Relaxed structures: NaAcPb2S4

Films of NaAcPb2S4 with (100) faces were cut to different thicknesses. Each has the bulk's composition, and bare surfaces. Indices refer to the conventional cell of the ordered crystal (I4/mmm). On the tetragonal axes of the simpler crystal in which Na and Ac aren't told apart, (100) is of the type {110}. The in-plane lattice was held at the bulk's, and all atoms relaxed.

NaAcPb2S4 (I4/mmm), relaxed in HSE06:
{"group": "I4/mmm", "cell": {"a": 5.968, "c": 12.011}, "sites": [["Ac", "2b", 0, 0, 0.5], ["Na", "2a", 0, 0, 0], ["Pb", "4d", 0, 0.5, 0.25], ["S", "4c", 0, 0.5, 0], ["S", "4e", 0, 0, 0.2529]]}

NaAcPb2S4 (I4/mmm), relaxed in PBEsol:
{"group": "I4/mmm", "cell": {"a": 5.914, "c": 11.864}, "sites": [["Ac", "2b", 0, 0, 0.5], ["Na", "2a", 0, 0, 0], ["Pb", "4d", 0, 0.5, 0.25], ["S", "4c", 0, 0.5, 0], ["S", "4e", 0, 0, 0.2513]]}

The (100) surface of NaAcPb2S4 (I4/mmm), 5.9 Å film, relaxed in HSE06:
16
Lattice="12.0109 0 0 0 5.9682 0 0 0 15.9568" pbc="T T F"
S 0 0 6.314
Pb 3.106 0 6.547
Pb 8.905 0 6.547
S 6.005 0 6.6
Ac 0 2.984 6.573
S 2.971 2.984 6.726
Na 6.005 2.984 6.747
S 9.04 2.984 6.726
Na 0 0 9.21
S 3.035 0 9.231
S 8.976 0 9.231
Ac 6.005 0 9.384
S 0 2.984 9.356
Pb 2.899 2.984 9.41
Pb 9.112 2.984 9.41
S 6.005 2.984 9.643

The (100) surface of NaAcPb2S4 (I4/mmm), 5.9 Å film, relaxed in PBEsol:
16
Lattice="11.8636 0 0 0 5.9137 0 0 0 15.9568" pbc="T T F"
S 0 0 6.322
Pb 3.05 0 6.56
S 5.932 0 6.603
Pb 8.814 0 6.56
Ac 0 2.957 6.586
S 2.948 2.957 6.714
Na 5.932 2.957 6.733
S 8.916 2.957 6.714
Na 0 0 9.224
S 2.984 0 9.243
S 8.88 0 9.243
Ac 5.932 0 9.37
S 0 2.957 9.354
Pb 2.882 2.957 9.397
Pb 8.982 2.957 9.397
S 5.932 2.957 9.635

The (100) surface of NaAcPb2S4 (I4/mmm), 5.9 Å film, relaxed in r2SCAN:
16
Lattice="12.0098 0 0 0 5.9794 0 0 0 15.9568" pbc="T T F"
S 0 0 6.313
Pb 3.106 0 6.54
Pb 8.904 0 6.54
S 6.005 0 6.606
Ac 0 2.99 6.56
S 2.985 2.99 6.726
Na 6.005 2.99 6.743
S 9.024 2.99 6.726
Na 0 0 9.214
S 3.02 0 9.23
S 8.99 0 9.23
Ac 6.005 0 9.397
S 0 2.99 9.351
Pb 2.899 2.99 9.417
Pb 9.111 2.99 9.417
S 6.005 2.99 9.644

The (100) surface of NaAcPb2S4 (I4/mmm), 8.9 Å film, relaxed in HSE06:
24
Lattice="12.0109 0 0 0 5.9682 0 0 0 18.9137" pbc="T T F"
S 0 0 6.491
S 6.005 0 6.529
S 2.94 2.984 6.525
S 9.071 2.984 6.525
Pb 3.132 0 6.58
Pb 8.879 0 6.58
Ac 0 2.984 6.59
Na 6.005 2.984 6.551
Na 0 0 9.457
S 3.023 0 9.457
Ac 6.005 0 9.457
S 8.988 0 9.457
S 0 2.984 9.457
Pb 3.05 2.984 9.457
S 6.005 2.984 9.457
Pb 8.961 2.984 9.457
Pb 3.132 0 12.333
Pb 8.879 0 12.333
Ac 0 2.984 12.324
S 0 0 12.423
S 6.005 0 12.384
S 2.94 2.984 12.389
Na 6.005 2.984 12.363
S 9.071 2.984 12.389

The (100) surface of NaAcPb2S4 (I4/mmm), 8.9 Å film, relaxed in PBEsol:
24
Lattice="11.8636 0 0 0 5.9137 0 0 0 18.9137" pbc="T T F"
S 0 0 6.51
S 5.932 0 6.544
S 2.917 2.957 6.549
S 8.946 2.957 6.549
Pb 3.084 0 6.611
Pb 8.78 0 6.611
Ac 0 2.957 6.611
Na 5.932 2.957 6.56
Na 0 0 9.457
S 2.965 0 9.457
Ac 5.932 0 9.457
S 8.899 0 9.457
S 0 2.957 9.457
Pb 3.014 2.957 9.457
S 5.932 2.957 9.457
Pb 8.849 2.957 9.457
Pb 3.084 0 12.303
Pb 8.78 0 12.303
Ac 0 2.957 12.303
S 0 0 12.404
S 5.932 0 12.37
S 2.917 2.957 12.365
Na 5.932 2.957 12.353
S 8.946 2.957 12.365

The (100) surface of NaAcPb2S4 (I4/mmm), 8.9 Å film, relaxed in r2SCAN:
24
Lattice="12.0098 0 0 0 5.9794 0 0 0 18.9137" pbc="T T F"
S 0 0 6.499
S 6.005 0 6.522
S 2.954 2.99 6.52
Na 6.005 2.99 6.543
S 9.056 2.99 6.52
Pb 3.133 0 6.577
Pb 8.877 0 6.577
Ac 0 2.99 6.58
Na 0 0 9.457
S 3.007 0 9.457
Ac 6.005 0 9.457
S 9.003 0 9.457
S 0 2.99 9.457
Pb 3.049 2.99 9.457
S 6.005 2.99 9.457
Pb 8.961 2.99 9.457
Pb 3.133 0 12.337
Pb 8.877 0 12.337
Ac 0 2.99 12.334
S 0 0 12.415
S 6.005 0 12.392
S 2.954 2.99 12.394
Na 6.005 2.99 12.371
S 9.056 2.99 12.394

The (100) surface of NaAcPb2S4 (I4/mmm), 11.8 Å film, relaxed in HSE06:
32
Lattice="12.0109 0 0 0 5.9682 0 0 0 21.8705" pbc="T T F"
S 0 0 6.332
Pb 3.144 0 6.459
S 6.005 0 6.537
Pb 8.867 0 6.459
Ac 0 2.984 6.545
S 2.965 2.984 6.587
Na 6.005 2.984 6.603
S 9.046 2.984 6.587
S 3.037 0 9.168
S 8.974 0 9.168
Na 0 0 9.325
Pb 3.015 2.984 9.307
Pb 8.996 2.984 9.307
Ac 6.005 0 9.422
S 0 2.984 9.374
S 6.005 2.984 9.536
S 0 0 12.335
Ac 0 2.984 12.448
S 6.005 0 12.497
Na 6.005 2.984 12.545
Pb 2.991 0 12.563
Pb 9.02 0 12.563
S 2.969 2.984 12.702
S 9.042 2.984 12.702
Na 0 0 15.267
S 3.04 0 15.283
Ac 6.005 0 15.325
S 8.971 0 15.283
S 0 2.984 15.334
Pb 2.861 2.984 15.411
Pb 9.15 2.984 15.411
S 6.005 2.984 15.538

The (100) surface of NaAcPb2S4 (I4/mmm), 11.8 Å film, relaxed in PBEsol:
32
Lattice="11.8636 0 0 0 5.9137 0 0 0 21.8705" pbc="T T F"
S 0 0 6.372
Pb 3.085 0 6.534
Pb 8.778 0 6.534
S 5.932 0 6.583
Ac 0 2.957 6.578
S 2.939 2.957 6.632
Na 5.932 2.957 6.641
S 8.925 2.957 6.632
Na 0 0 9.347
S 2.978 0 9.251
S 8.886 0 9.251
Ac 5.932 0 9.448
S 0 2.957 9.387
Pb 2.977 2.957 9.37
Pb 8.886 2.957 9.37
S 5.932 2.957 9.573
S 0 0 12.298
Ac 0 2.957 12.422
Pb 2.954 0 12.501
S 5.932 0 12.484
Pb 8.909 0 12.501
Na 5.932 2.957 12.523
S 2.954 2.957 12.62
S 8.91 2.957 12.62
Na 0 0 15.229
S 2.993 0 15.239
S 8.871 0 15.239
Ac 5.932 0 15.293
S 0 2.957 15.287
Pb 2.847 2.957 15.337
Pb 9.017 2.957 15.337
S 5.932 2.957 15.499

The (100) surface of NaAcPb2S4 (I4/mmm), 11.8 Å film, relaxed in r2SCAN:
32
Lattice="12.0098 0 0 0 5.9794 0 0 0 21.8705" pbc="T T F"
S 0 0 6.333
Pb 3.144 0 6.457
S 6.005 0 6.541
Pb 8.866 0 6.457
Ac 0 2.99 6.526
S 2.979 2.99 6.588
Na 6.005 2.99 6.607
S 9.031 2.99 6.588
S 3.02 0 9.175
S 8.989 0 9.175
Na 0 0 9.323
Pb 3.013 2.99 9.321
Pb 8.997 2.99 9.321
Ac 6.005 0 9.435
S 0 2.99 9.364
S 6.005 2.99 9.549
S 0 0 12.321
Ac 0 2.99 12.436
Pb 2.992 0 12.55
S 6.005 0 12.506
Pb 9.018 0 12.55
Na 6.005 2.99 12.547
S 2.985 2.99 12.695
S 9.025 2.99 12.695
Na 0 0 15.264
S 3.026 0 15.282
Ac 6.005 0 15.344
S 8.984 0 15.282
S 0 2.99 15.33
Pb 2.861 2.99 15.414
Pb 9.149 2.99 15.414
S 6.005 2.99 15.538

The (100) surface of NaAcPb2S4 (I4/mmm), 14.8 Å film, relaxed in HSE06:
40
Lattice="12.0109 0 0 0 5.9682 0 0 0 24.8274" pbc="T T F"
S 0 0 6.412
Pb 3.128 0 6.533
S 6.005 0 6.528
Pb 8.883 0 6.533
S 2.949 2.984 6.525
S 9.061 2.984 6.525
Ac 0 2.984 6.561
Na 6.005 2.984 6.554
S 3.025 0 9.334
S 8.986 0 9.334
Na 0 0 9.369
Ac 6.005 0 9.422
S 0 2.984 9.412
Pb 3.028 2.984 9.356
Pb 8.983 2.984 9.356
S 6.005 2.984 9.47
S 0 0 12.414
Pb 3.007 0 12.414
S 6.005 0 12.414
Pb 9.004 0 12.414
Ac 0 2.984 12.414
S 2.952 2.984 12.414
Na 6.005 2.984 12.414
S 9.059 2.984 12.414
Ac 6.005 0 15.406
S 0 2.984 15.415
S 6.005 2.984 15.358
Na 0 0 15.459
S 3.025 0 15.493
S 8.986 0 15.493
Pb 3.028 2.984 15.471
Pb 8.983 2.984 15.471
Pb 3.128 0 18.294
S 6.005 0 18.3
Pb 8.883 0 18.294
Ac 0 2.984 18.267
S 2.949 2.984 18.302
Na 6.005 2.984 18.273
S 9.061 2.984 18.302
S 0 0 18.415

The (100) surface of NaAcPb2S4 (I4/mmm), 14.8 Å film, relaxed in PBEsol:
40
Lattice="11.8636 0 0 0 5.9137 0 0 0 24.8274" pbc="T T F"
S 0 0 6.462
Pb 3.075 0 6.597
S 5.932 0 6.569
Pb 8.789 0 6.597
Ac 0 2.957 6.61
S 2.926 2.957 6.577
Na 5.932 2.957 6.592
S 8.938 2.957 6.577
Na 0 0 9.41
S 2.969 0 9.387
Ac 5.932 0 9.445
S 8.895 0 9.387
S 0 2.957 9.442
Pb 2.992 2.957 9.404
Pb 8.871 2.957 9.404
S 5.932 2.957 9.502
S 0 0 12.414
Pb 2.978 0 12.414
S 5.932 0 12.414
Pb 8.886 0 12.414
Ac 0 2.957 12.414
S 2.936 2.957 12.414
Na 5.932 2.957 12.414
S 8.928 2.957 12.414
S 5.932 2.957 15.326
Na 0 0 15.417
S 2.969 0 15.44
Ac 5.932 0 15.382
S 8.895 0 15.44
S 0 2.957 15.385
Pb 2.992 2.957 15.424
Pb 8.871 2.957 15.424
Pb 3.075 0 18.23
Pb 8.789 0 18.23
Ac 0 2.957 18.217
Na 5.932 2.957 18.236
S 5.932 0 18.259
S 2.926 2.957 18.25
S 8.938 2.957 18.25
S 0 0 18.365

The (100) surface of NaAcPb2S4 (I4/mmm), 14.8 Å film, relaxed in r2SCAN:
40
Lattice="12.0098 0 0 0 5.9794 0 0 0 24.8274" pbc="T T F"
S 0 0 6.413
Pb 3.127 0 6.524
S 6.005 0 6.516
Pb 8.882 0 6.524
Ac 0 2.99 6.544
S 2.963 2.99 6.515
Na 6.005 2.99 6.542
S 9.047 2.99 6.515
S 3.009 0 9.332
S 9.001 0 9.332
Na 0 0 9.372
Ac 6.005 0 9.418
S 0 2.99 9.407
Pb 3.027 2.99 9.356
Pb 8.982 2.99 9.356
S 6.005 2.99 9.469
S 0 0 12.414
Pb 3.009 0 12.414
S 6.005 0 12.414
Pb 9 0 12.414
Ac 0 2.99 12.414
S 2.968 2.99 12.414
Na 6.005 2.99 12.414
S 9.042 2.99 12.414
Ac 6.005 0 15.409
S 0 2.99 15.421
S 6.005 2.99 15.359
Na 0 0 15.456
S 3.009 0 15.495
S 9.001 0 15.495
Pb 3.027 2.99 15.471
Pb 8.982 2.99 15.471
Pb 3.127 0 18.304
S 6.005 0 18.311
Pb 8.882 0 18.304
Ac 0 2.99 18.284
S 2.963 2.99 18.312
Na 6.005 2.99 18.285
S 9.047 2.99 18.312
S 0 0 18.415
